Relaxed structures: Ag5Cu2

In Ag5Cu2, every Cu atom was replaced by Zn, Pt or Au. Each began in the structure of Ag5Cu2, and the atoms and the lattice relaxed within its symmetry.

Ag5Cu2 (I4/mmm), relaxed in PBEsol (our DFT code):
{"group": "I4/mmm", "cell": {"a": 2.85, "c": 26.102}, "sites": [["Ag", "2a", 0, 0, 0], ["Ag", "4e", 0, 0, 0.1564], ["Ag", "4e", 0, 0, 0.4219], ["Cu", "4e", 0, 0, 0.2768]]}

Ag5Cu2 (I4/mmm), relaxed in rMS-RPBEl (VASP):
{"group": "I4/mmm", "cell": {"a": 2.874, "c": 26.466}, "sites": [["Ag", "2a", 0, 0, 0], ["Ag", "4e", 0, 0, 0.1568], ["Ag", "4e", 0, 0, 0.4216], ["Cu", "4e", 0, 0, 0.2766]]}

Ag5Cu2 (I4/mmm), relaxed in r2SCAN+SOC (our DFT code):
{"group": "I4/mmm", "cell": {"a": 2.878, "c": 26.36}, "sites": [["Ag", "2a", 0, 0, 0], ["Ag", "4e", 0, 0, 0.1572], ["Ag", "4e", 0, 0, 0.4215], ["Cu", "4e", 0, 0, 0.2763]]}

Ag5Cu2 (I4/mmm), relaxed in HSE06 (our DFT code):
{"group": "I4/mmm", "cell": {"a": 2.9, "c": 26.818}, "sites": [["Ag", "2a", 0, 0, 0], ["Ag", "4e", 0, 0, 0.1563], ["Ag", "4e", 0, 0, 0.422], ["Cu", "4e", 0, 0, 0.277]]}

Ag5Zn2 (I4/mmm), relaxed in PBEsol (our DFT code):
{"group": "I4/mmm", "cell": {"a": 2.885, "c": 26.652}, "sites": [["Ag", "2a", 0, 0, 0], ["Ag", "4e", 0, 0, 0.1509], ["Ag", "4e", 0, 0, 0.425], ["Zn", "4e", 0, 0, 0.2815]]}

Ag5Zn2 (I4/mmm), relaxed in r2SCAN+SOC (our DFT code):
{"group": "I4/mmm", "cell": {"a": 2.913, "c": 26.899}, "sites": [["Ag", "2a", 0, 0, 0], ["Ag", "4e", 0, 0, 0.1515], ["Ag", "4e", 0, 0, 0.4247], ["Zn", "4e", 0, 0, 0.2809]]}

Ag5Zn2 (I4/mmm), relaxed in HSE06 (our DFT code):
{"group": "I4/mmm", "cell": {"a": 2.948, "c": 27.146}, "sites": [["Ag", "2a", 0, 0, 0], ["Ag", "4e", 0, 0, 0.1508], ["Ag", "4e", 0, 0, 0.4249], ["Zn", "4e", 0, 0, 0.2817]]}

Ag5Pt2 (I4/mmm), relaxed in PBEsol (our DFT code):
{"group": "I4/mmm", "cell": {"a": 2.806, "c": 28.57}, "sites": [["Ag", "2a", 0, 0, 0], ["Ag", "4e", 0, 0, 0.1455], ["Ag", "4e", 0, 0, 0.4271], ["Pt", "4e", 0, 0, 0.2837]]}

Ag5Pt2 (I4/mmm), relaxed in r2SCAN+SOC (our DFT code):
{"group": "I4/mmm", "cell": {"a": 2.824, "c": 29.044}, "sites": [["Ag", "2a", 0, 0, 0], ["Ag", "4e", 0, 0, 0.1461], ["Ag", "4e", 0, 0, 0.4269], ["Pt", "4e", 0, 0, 0.2833]]}

Ag5Pt2 (I4/mmm), relaxed in HSE06 (our DFT code):
{"group": "I4/mmm", "cell": {"a": 2.829, "c": 29.357}, "sites": [["Ag", "2a", 0, 0, 0], ["Ag", "4e", 0, 0, 0.1469], ["Ag", "4e", 0, 0, 0.4265], ["Pt", "4e", 0, 0, 0.2831]]}

Ag5Au2 (I4/mmm), relaxed in PBEsol (our DFT code):
{"group": "I4/mmm", "cell": {"a": 2.885, "c": 28.154}, "sites": [["Ag", "2a", 0, 0, 0], ["Ag", "4e", 0, 0, 0.1421], ["Ag", "4e", 0, 0, 0.429], ["Au", "4e", 0, 0, 0.2865]]}

Ag5Au2 (I4/mmm), relaxed in rMS-RPBEl (VASP):
{"group": "I4/mmm", "cell": {"a": 2.91, "c": 28.425}, "sites": [["Ag", "2a", 0, 0, 0], ["Ag", "4e", 0, 0, 0.1431], ["Ag", "4e", 0, 0, 0.4285], ["Au", "4e", 0, 0, 0.2858]]}

Ag5Au2 (I4/mmm), relaxed in r2SCAN+SOC (our DFT code):
{"group": "I4/mmm", "cell": {"a": 2.912, "c": 28.509}, "sites": [["Ag", "2a", 0, 0, 0], ["Ag", "4e", 0, 0, 0.1425], ["Ag", "4e", 0, 0, 0.4288], ["Au", "4e", 0, 0, 0.2862]]}

Ag5Au2 (I4/mmm), relaxed in HSE06 (our DFT code):
{"group": "I4/mmm", "cell": {"a": 2.96, "c": 28.254}, "sites": [["Ag", "2a", 0, 0, 0], ["Ag", "4e", 0, 0, 0.1435], ["Ag", "4e", 0, 0, 0.4283], ["Au", "4e", 0, 0, 0.2856]]}

Ag5Pt2 (I4/mmm), held on the lattice of Ag5Cu2, relaxed in r2SCAN (our DFT code):
{"group": "I4/mmm", "cell": {"a": 2.88, "c": 26.368}, "sites": [["Ag", "2a", 0, 0, 0], ["Ag", "4e", 0, 0, 0.1442], ["Ag", "4e", 0, 0, 0.4277], ["Pt", "4e", 0, 0, 0.2845]]}

Ag5Pt2 (I4/mmm), held on the lattice of Ag5Cu2, relaxed in PBEsol (our DFT code):
{"group": "I4/mmm", "cell": {"a": 2.849, "c": 26.104}, "sites": [["Ag", "2a", 0, 0, 0], ["Ag", "4e", 0, 0, 0.1438], ["Ag", "4e", 0, 0, 0.4279], ["Pt", "4e", 0, 0, 0.2847]]}

Ag5Pt2 (I4/mmm), held on the lattice of Ag5Cu2, relaxed in r2SCAN+SOC (our DFT code):
{"group": "I4/mmm", "cell": {"a": 2.878, "c": 26.36}, "sites": [["Ag", "2a", 0, 0, 0], ["Ag", "4e", 0, 0, 0.1442], ["Ag", "4e", 0, 0, 0.4277], ["Pt", "4e", 0, 0, 0.2843]]}

Ag5Pt2 (I4/mmm), held on the lattice of Ag5Cu2, relaxed in HSE06 (our DFT code):
{"group": "I4/mmm", "cell": {"a": 2.901, "c": 26.812}, "sites": [["Ag", "2a", 0, 0, 0], ["Ag", "4e", 0, 0, 0.1457], ["Ag", "4e", 0, 0, 0.427], ["Pt", "4e", 0, 0, 0.2837]]}
